Relaxed structures: CdSiNSb

Hydrostatic pressure was applied to CdSiNSb. The atoms and the lattice relaxed at each pressure.

CdSiNSb (P3m1), relaxed in PBE+D3(BJ) (Quantum ESPRESSO):
{"group": "P3m1", "cell": {"a": 3.854, "c": 6.484}, "sites": [["Cd", "1b", "1/3", "2/3", 0.442], ["N", "1a", 0, 0, 0.3439], ["Sb", "1b", "1/3", "2/3", 0.8833], ["Si", "1a", 0, 0, 0.0808]]}

CdSiNSb (P3m1), relaxed in LAK (VASP):
{"group": "P3m1", "cell": {"a": 3.941, "c": 6.599}, "sites": [["Cd", "1b", "1/3", "2/3", 0.4428], ["N", "1a", 0, 0, 0.3375], ["Sb", "1b", "1/3", "2/3", 0.8886], ["Si", "1a", 0, 0, 0.081]]}

CdSiNSb (P3m1), relaxed in LDA (CP2K):
{"group": "P3m1", "cell": {"a": 3.82, "c": 6.407}, "sites": [["Cd", "1b", "1/3", "2/3", 0.4432], ["N", "1a", 0, 0, 0.3437], ["Sb", "1b", "1/3", "2/3", 0.8835], ["Si", "1a", 0, 0, 0.0797]]}

CdSiNSb (P3m1), at 0.5 GPa, relaxed in r2SCAN (VASP):
{"group": "P3m1", "cell": {"a": 3.872, "c": 6.494}, "sites": [["Cd", "1b", "1/3", "2/3", 0.4422], ["N", "1a", 0, 0, 0.3417], ["Sb", "1b", "1/3", "2/3", 0.885], ["Si", "1a", 0, 0, 0.081]]}

CdSiNSb (P3m1), at 0.5 GPa, relaxed in PBE (VASP):
{"group": "P3m1", "cell": {"a": 3.902, "c": 6.549}, "sites": [["Cd", "1b", "1/3", "2/3", 0.4411], ["N", "1a", 0, 0, 0.3424], ["Sb", "1b", "1/3", "2/3", 0.8851], ["Si", "1a", 0, 0, 0.0814]]}

CdSiNSb (P3m1), at 0.5 GPa, relaxed in PBE+D3(BJ) (Quantum ESPRESSO):
{"group": "P3m1", "cell": {"a": 3.845, "c": 6.47}, "sites": [["Cd", "1b", "1/3", "2/3", 0.4423], ["N", "1a", 0, 0, 0.3442], ["Sb", "1b", "1/3", "2/3", 0.8828], ["Si", "1a", 0, 0, 0.0807]]}

CdSiNSb (P3m1), at 0.5 GPa, relaxed in LAK (VASP):
{"group": "P3m1", "cell": {"a": 3.931, "c": 6.581}, "sites": [["Cd", "1b", "1/3", "2/3", 0.4431], ["N", "1a", 0, 0, 0.3379], ["Sb", "1b", "1/3", "2/3", 0.8882], ["Si", "1a", 0, 0, 0.0808]]}

CdSiNSb (P3m1), at 0.5 GPa, relaxed in LDA (CP2K):
{"group": "P3m1", "cell": {"a": 3.812, "c": 6.394}, "sites": [["Cd", "1b", "1/3", "2/3", 0.4436], ["N", "1a", 0, 0, 0.3439], ["Sb", "1b", "1/3", "2/3", 0.883], ["Si", "1a", 0, 0, 0.0796]]}

CdSiNSb (P3m1), at 1 GPa, relaxed in r2SCAN (VASP):
{"group": "P3m1", "cell": {"a": 3.863, "c": 6.481}, "sites": [["Cd", "1b", "1/3", "2/3", 0.4425], ["N", "1a", 0, 0, 0.342], ["Sb", "1b", "1/3", "2/3", 0.8846], ["Si", "1a", 0, 0, 0.0809]]}

CdSiNSb (P3m1), at 1 GPa, relaxed in PBE (VASP):
{"group": "P3m1", "cell": {"a": 3.892, "c": 6.533}, "sites": [["Cd", "1b", "1/3", "2/3", 0.4414], ["N", "1a", 0, 0, 0.3428], ["Sb", "1b", "1/3", "2/3", 0.8846], ["Si", "1a", 0, 0, 0.0812]]}

CdSiNSb (P3m1), at 1 GPa, relaxed in PBE+D3(BJ) (Quantum ESPRESSO):
{"group": "P3m1", "cell": {"a": 3.836, "c": 6.457}, "sites": [["Cd", "1b", "1/3", "2/3", 0.4426], ["N", "1a", 0, 0, 0.3445], ["Sb", "1b", "1/3", "2/3", 0.8823], ["Si", "1a", 0, 0, 0.0806]]}

CdSiNSb (P3m1), at 1 GPa, relaxed in LAK (VASP):
{"group": "P3m1", "cell": {"a": 3.921, "c": 6.565}, "sites": [["Cd", "1b", "1/3", "2/3", 0.4434], ["N", "1a", 0, 0, 0.3382], ["Sb", "1b", "1/3", "2/3", 0.8877], ["Si", "1a", 0, 0, 0.0807]]}

CdSiNSb (P3m1), at 1 GPa, relaxed in LDA (CP2K):
{"group": "P3m1", "cell": {"a": 3.803, "c": 6.382}, "sites": [["Cd", "1b", "1/3", "2/3", 0.4438], ["N", "1a", 0, 0, 0.3441], ["Sb", "1b", "1/3", "2/3", 0.8826], ["Si", "1a", 0, 0, 0.0795]]}

CdSiNSb (P3m1), at 1.5 GPa, relaxed in r2SCAN (VASP):
{"group": "P3m1", "cell": {"a": 3.854, "c": 6.468}, "sites": [["Cd", "1b", "1/3", "2/3", 0.4428], ["N", "1a", 0, 0, 0.3422], ["Sb", "1b", "1/3", "2/3", 0.8842], ["Si", "1a", 0, 0, 0.0808]]}

CdSiNSb (P3m1), at 1.5 GPa, relaxed in PBE (VASP):
{"group": "P3m1", "cell": {"a": 3.882, "c": 6.518}, "sites": [["Cd", "1b", "1/3", "2/3", 0.4417], ["N", "1a", 0, 0, 0.3431], ["Sb", "1b", "1/3", "2/3", 0.8841], ["Si", "1a", 0, 0, 0.0811]]}

CdSiNSb (P3m1), at 1.5 GPa, relaxed in PBE+D3(BJ) (Quantum ESPRESSO):
{"group": "P3m1", "cell": {"a": 3.827, "c": 6.444}, "sites": [["Cd", "1b", "1/3", "2/3", 0.4428], ["N", "1a", 0, 0, 0.3448], ["Sb", "1b", "1/3", "2/3", 0.8819], ["Si", "1a", 0, 0, 0.0805]]}

CdSiNSb (P3m1), at 1.5 GPa, relaxed in LAK (VASP):
{"group": "P3m1", "cell": {"a": 3.912, "c": 6.551}, "sites": [["Cd", "1b", "1/3", "2/3", 0.4436], ["N", "1a", 0, 0, 0.3385], ["Sb", "1b", "1/3", "2/3", 0.8873], ["Si", "1a", 0, 0, 0.0806]]}

CdSiNSb (P3m1), at 1.5 GPa, relaxed in LDA (CP2K):
{"group": "P3m1", "cell": {"a": 3.795, "c": 6.371}, "sites": [["Cd", "1b", "1/3", "2/3", 0.444], ["N", "1a", 0, 0, 0.3444], ["Sb", "1b", "1/3", "2/3", 0.8823], ["Si", "1a", 0, 0, 0.0794]]}
